Relaxed structures: LiNbO3

A uniaxial stress strained LiNbO3 along [1-100]. Positive strain is tensile. The atoms and the rest of the lattice relaxed, so that the only stress is the imposed one.

LiNbO3 (R3c), -0.5% uniaxial strain along [1-100], relaxed in PBE (VASP):
{"group": "Cc", "cell": {"a": 8.937, "b": 5.193, "c": 5.545, "beta": 122.59}, "sites": [["Li", "4a", 0.4683, 0.2507, 0.1547], ["Nb", "4a", 0.2507, 0.2508, 0.4994], ["O", "4a", 0.0152, 0.1261, 0.3108], ["O", "4a", 0.2098, 0.4311, 0.8104], ["O", "4a", 0.3342, 0.0561, 0.3092]]}

LiNbO3 (R3c), +0.5% uniaxial strain along [1-100], relaxed in PBE (VASP):
{"group": "Cc", "cell": {"a": 9.027, "b": 5.178, "c": 5.545, "beta": 122.77}, "sites": [["Li", "4a", 0.4684, 0.2493, 0.1553], ["Nb", "4a", 0.2489, 0.2492, 0.4992], ["O", "4a", 0.016, 0.1262, 0.3094], ["O", "4a", 0.2108, 0.4318, 0.8097], ["O", "4a", 0.3341, 0.0544, 0.311]]}

LiNbO3 (R3c), +1% uniaxial strain along [1-100], relaxed in PBE (VASP):
{"group": "Cc", "cell": {"a": 9.072, "b": 5.171, "c": 5.544, "beta": 122.84}, "sites": [["Li", "4a", 0.4684, 0.2485, 0.1557], ["Nb", "4a", 0.248, 0.2483, 0.4991], ["O", "4a", 0.0164, 0.1262, 0.3087], ["O", "4a", 0.2113, 0.4321, 0.8093], ["O", "4a", 0.3341, 0.0536, 0.3118]]}

LiNbO3 (R3c), +1% uniaxial strain along [1-100], other dimensions held, relaxed in PBE (VASP):
{"group": "Cc", "cell": {"a": 9.072, "b": 5.186, "c": 5.561, "beta": 122.94}, "sites": [["Li", "4a", 0.4685, 0.2491, 0.1555], ["Nb", "4a", 0.2486, 0.2489, 0.4988], ["O", "4a", 0.0162, 0.1273, 0.3092], ["O", "4a", 0.2114, 0.4328, 0.8094], ["O", "4a", 0.3334, 0.0537, 0.3116]]}
